Relaxed structures: Na5AgF6

One point defect at a time was put into Na5AgF6: F vacancy (site 3 of 4); Na vacancy (site 3 of 3). The perfect cell has 24 atoms. Its lattice was held, and the atoms relaxed.

A neutral F vacancy (site 3 of 4) in Na5AgF6 (P2/m), 24-atom cell, relaxed in PBE (GPAW):
{"group": "C2/m", "cell": {"a": 11.674, "b": 6.688, "c": 10.088, "beta": 124.65}, "sites": [["Ag", "4i", 0.2491, 0, 0.5049], ["F", "2a", 0, 0, 0], ["F", "4e", 0.25, 0.25, 0], ["F", "4i", 0.1552, 0.5, 0.6667], ["F", "4i", 0.1655, 0, 0.6859], ["F", "8j", 0.0597, 0.2587, 0.2908], ["Na", "4h", 0, 0.2472, 0.5], ["Na", "4i", 0.0838, 0, 0.8422], ["Na", "4i", 0.0943, 0.5, 0.8362], ["Na", "8j", 0.1825, 0.2328, 0.1832]]}

A neutral Na vacancy (site 3 of 3) in Na5AgF6 (P2/m), 24-atom cell, spin-polarized, relaxed in PBE (GPAW):
{"group": "C2/m", "cell": {"a": 11.674, "b": 6.688, "c": 10.088, "beta": 124.65}, "sites": [["Ag", "4f", 0.25, 0.25, 0.5], ["F", "4g", 0, 0.2519, 0], ["F", "4i", 0.0605, 0.5, 0.3172], ["F", "4i", 0.0813, 0, 0.3209], ["F", "4i", 0.2485, 0, 0.9957], ["F", "8j", 0.1857, 0.2642, 0.6696], ["Na", "2d", 0, 0.5, 0.5], ["Na", "4i", 0.1574, 0, 0.1548], ["Na", "4i", 0.1618, 0.5, 0.1663], ["Na", "8j", 0.0879, 0.2447, 0.8306]]}
